Relaxed structures: Ge3Si3N8

In Ge3Si3N8, one N atom in 16 (site 4 of 4) was replaced by C, O or S. All runs used one cell of 28 atoms, in which the atoms and the lattice relaxed.

C substituting for N (site 4 of 4) in Ge3Si3N8 (Imm2), 1 in 16, spin-polarized, relaxed in r2SCAN (VASP):
28
Lattice="-5.6622 0 0.0193 0 -5.6452 0 -0.0274 0 8.0358" pbc="T T T"
Ge -2.841 -2.823 0.02
N -4.27 0 0.925
C -1.402 0 0.914
Ge -5.654 -4.242 1.017
Ge -5.654 -1.403 1.017
N -4.339 -2.823 1.15
N -1.361 -2.823 1.138
Si -2.865 0 2.035
N -2.862 -4.133 3.05
N -0.01 -4.085 2.987
Si -4.268 -2.823 3.048
Si -1.429 -2.823 3.026
N -0.01 -1.56 2.987
N -2.862 -1.512 3.05
Ge -0.017 0 4.041
N -4.232 -2.823 4.948
N -1.459 -2.823 4.935
Ge -2.85 -4.23 5.032
Ge -2.85 -1.415 5.032
N -4.181 0 5.162
N -1.513 0 5.15
Si -5.669 -2.823 6.013
N -2.854 -4.368 6.992
N -5.661 -4.314 7.03
N -5.661 -1.331 7.03
N -2.854 -1.277 6.992
Si -4.259 0 7.035
Si -1.416 0 7.015

C substituting for N (site 4 of 4) in Ge3Si3N8 (Imm2), 1 in 16, spin-polarized, relaxed in PBE (GPAW):
28
Lattice="-5.725 0 0.0197 0 -5.7057 0 -0.028 0 8.1191" pbc="T T T"
Ge -2.874 -2.853 0.021
N -4.316 0 0.932
C -1.419 0 0.919
Ge -5.717 -4.289 1.028
Ge -5.717 -1.417 1.028
N -4.389 -2.853 1.167
N -1.374 -2.853 1.155
Si -2.893 0 2.052
N -0.01 -4.125 3.017
N -0.01 -1.581 3.017
N -2.892 -4.175 3.079
Si -4.315 -2.853 3.079
Si -1.445 -2.853 3.057
N -2.892 -1.531 3.079
Ge -0.018 0 4.084
N -4.28 -2.853 4.997
N -1.475 -2.853 4.983
Ge -2.882 -4.275 5.084
Ge -2.882 -1.431 5.084
N -4.226 0 5.22
N -1.532 0 5.209
Si -5.732 -2.853 6.076
N -5.725 -4.362 7.103
N -2.886 -4.419 7.065
N -5.725 -1.344 7.103
N -2.886 -1.286 7.065
Si -4.307 0 7.109
Si -1.433 0 7.092

O substituting for N (site 4 of 4) in Ge3Si3N8 (Imm2), 1 in 16, relaxed in r2SCAN (VASP):
28
Lattice="-5.6462 0 -0.0097 0 -5.6835 0 0.0138 0 8.0114" pbc="T T T"
Ge -2.778 -2.842 0
N -4.282 0 0.911
Ge -5.584 -4.222 0.988
Ge -5.584 -1.462 0.988
O -1.481 0 0.995
N -4.268 -2.842 1.108
N -1.319 -2.842 1.126
Si -2.881 0 2.017
N -2.829 -4.168 3.001
N 0.003 -4.116 2.957
Si -4.234 -2.842 3.007
Si -1.401 -2.842 2.999
N 0.003 -1.567 2.957
N -2.829 -1.515 3.001
Ge -5.62 0 4.004
N -4.213 -2.842 4.924
N -1.439 -2.842 4.912
Ge -2.823 -4.262 4.999
Ge -2.823 -1.422 4.999
N -4.152 0 5.134
N -1.472 0 5.097
Si -0.014 -2.842 5.973
Si -1.387 0 6.906
N -2.793 -4.427 6.982
N -0.007 -4.376 7.031
N -2.793 -1.256 6.982
N -0.007 -1.307 7.031
Si -4.206 0 6.999

O substituting for N (site 4 of 4) in Ge3Si3N8 (Imm2), 1 in 16, relaxed in PBE (GPAW):
28
Lattice="-5.7079 0 -0.0086 0 -5.7456 0 0.0123 0 8.1026" pbc="T T T"
Ge -2.811 -2.873 -0.002
N -4.327 0 0.92
Ge -5.648 -4.269 1
Ge -5.648 -1.476 1
O -1.496 0 1.008
N -4.316 -2.873 1.127
N -1.333 -2.873 1.144
Si -2.916 0 2.044
N -2.861 -4.211 3.036
N 0.003 -4.156 2.991
Si -4.281 -2.873 3.041
Si -1.417 -2.873 3.034
N 0.003 -1.589 2.991
N -2.861 -1.534 3.036
Ge -5.681 0 4.049
N -4.261 -2.873 4.978
N -1.455 -2.873 4.966
Ge -2.856 -4.308 5.056
Ge -2.856 -1.438 5.056
N -4.197 0 5.198
N -1.491 0 5.157
Si -0.015 -2.873 6.04
Si -1.402 0 6.984
N -2.824 -4.48 7.06
N -0.007 -4.426 7.108
N -2.824 -1.266 7.06
N -0.007 -1.319 7.108
Si -4.253 0 7.08

S substituting for N (site 4 of 4) in Ge3Si3N8 (Imm2), 1 in 16, relaxed in r2SCAN (VASP):
28
Lattice="-5.6968 0 -0.02 0 -5.776 0 0.0285 0 8.1127" pbc="T T T"
N -4.374 0 0.881
Ge -5.598 -4.253 0.96
Ge -5.598 -1.523 0.96
N -4.262 -2.888 1.087
N -1.304 -2.888 1.115
S -1.558 0 1.051
Si -3.307 0 2.345
N 0.009 -4.122 2.988
Si -1.413 -2.888 3.028
N 0.009 -1.654 2.988
N -2.899 -4.173 3.104
Si -4.291 -2.888 3.108
N -2.899 -1.603 3.104
Ge -5.544 0 3.945
N -4.238 -2.888 5.008
N -1.438 -2.888 4.985
Ge -2.818 -4.319 5.067
Ge -2.818 -1.457 5.067
N -1.429 0 5.093
N -4.134 0 5.22
Si 0.017 -2.888 6.044
Si -1.329 0 6.898
N -2.786 -4.486 7.013
N -2.786 -1.29 7.013
N -5.655 -4.429 7.064
N -5.655 -1.347 7.064
Si -4.203 0 7.064
Ge -2.738 -2.888 8.068

S substituting for N (site 4 of 4) in Ge3Si3N8 (Imm2), 1 in 16, relaxed in PBE (GPAW):
28
Lattice="-5.7594 0 -0.0193 0 -5.8345 0 0.0275 0 8.1988" pbc="T T T"
N -4.42 0 0.891
Ge -5.656 -4.296 0.971
Ge -5.656 -1.538 0.971
N -4.304 -2.917 1.109
N -1.313 -2.917 1.134
S -1.58 0 1.06
Si -3.34 0 2.369
N -5.748 -4.165 3
N -5.748 -1.669 3
N -2.931 -4.215 3.136
Si -4.336 -2.917 3.138
Si -1.426 -2.917 3.06
N -2.931 -1.62 3.136
Ge -5.619 0 3.995
N -1.453 -2.917 5.034
Ge -2.853 -4.361 5.121
N -4.287 -2.917 5.059
Ge -2.853 -1.474 5.121
N -1.453 0 5.15
N -4.181 0 5.273
Si 0.014 -2.917 6.109
Si -1.348 0 6.974
N -5.718 -4.477 7.138
N -2.819 -4.537 7.088
N -5.718 -1.357 7.138
N -2.819 -1.298 7.088
Si -4.253 0 7.137
Ge -2.764 -2.917 8.154
